Monoclinic AuTlI4 from first principles

AuTlI4 was modelled from AuTlBr4 (C2/m) by replacing Br by I.

Method
Structure relaxed by r2SCAN+rVV10 in the program VASP. Also run on that structure: the hybrid HSE06 (VASP) and SCAN (VASP). Relaxed separately: rev-vdW-DF2 (VASP).

Computing times, on virtual CPUs of a shared Intel Xeon server
Method | k-points | One run
r2SCAN+rVV10 (VASP) | 4×4×6 | not given
rev-vdW-DF2 (VASP) | 4×4×6 | not given
SCAN (VASP) | 4×4×6 | not given
mTASK (VASP) | 4×4×6 | not given
PBE0 (PySCF) | 2×2×3 | 19 min on 1 CPU
HSE06 (VASP) | 2×2×4 | not given
One run is the wall time to compute the 6-atom cell from scratch, at fixed geometry with those k-points, plus any analysis of its bands, orbitals and charges, which differs between methods. Semilocal runs correct the energies, forces and stresses of HSE06 (VASP) for a coarse k-mesh, and a single run's time leaves them out.

Spin-orbit coupling is left out of the properties listed below, though the crystal holds I and Tl. The formation energy's elemental references include the I2 molecule. The HSE06 k-mesh is coarse, which can put its gap about 0.05 eV off.

Structure
data_AuTlI4
_symmetry_space_group_name_H-M 'C2/m'
_symmetry_Int_Tables_number 12
_cell_length_a 8.116
_cell_length_b 13.94
_cell_length_c 4.428
_cell_angle_alpha 90
_cell_angle_beta 109.16
_cell_angle_gamma 90
loop_
_atom_site_label
_atom_site_fract_x
_atom_site_fract_y
_atom_site_fract_z
I1 0.2201 0.3652 0.3184
Au1 0 0.5 0
Tl1 0 0 0

Tl has 8 I at 3.58 to 3.65 Å; Au has 4 I at 2.66 Å.

Properties
Property | r2SCAN+rVV10 | HSE06 | rev-vdW-DF2 | SCAN
Band gap (eV) | 0.45 | 0.92 | 0.25 | 0.57
Formation energy (eV/atom) | −0.545 | n/a | −0.528 | n/a
Volume per atom (Å³) | 39.44 | n/a | 39.26 | n/a
Harmonic-mean electron mass (m_e) | 0.395 | 0.366 | n/a | 0.393
Harmonic-mean hole mass (m_e) | 1.45 | n/a | n/a | n/a

In r2SCAN+rVV10 the gap is indirect; the valence edge is mainly I p; the conduction edge is mainly I p and Au d. PBE0 typically makes a semiconductor's gap 0.5 eV too wide. The hybrid PBE0 in the program PySCF disagrees on the band gap, giving 1.69 eV.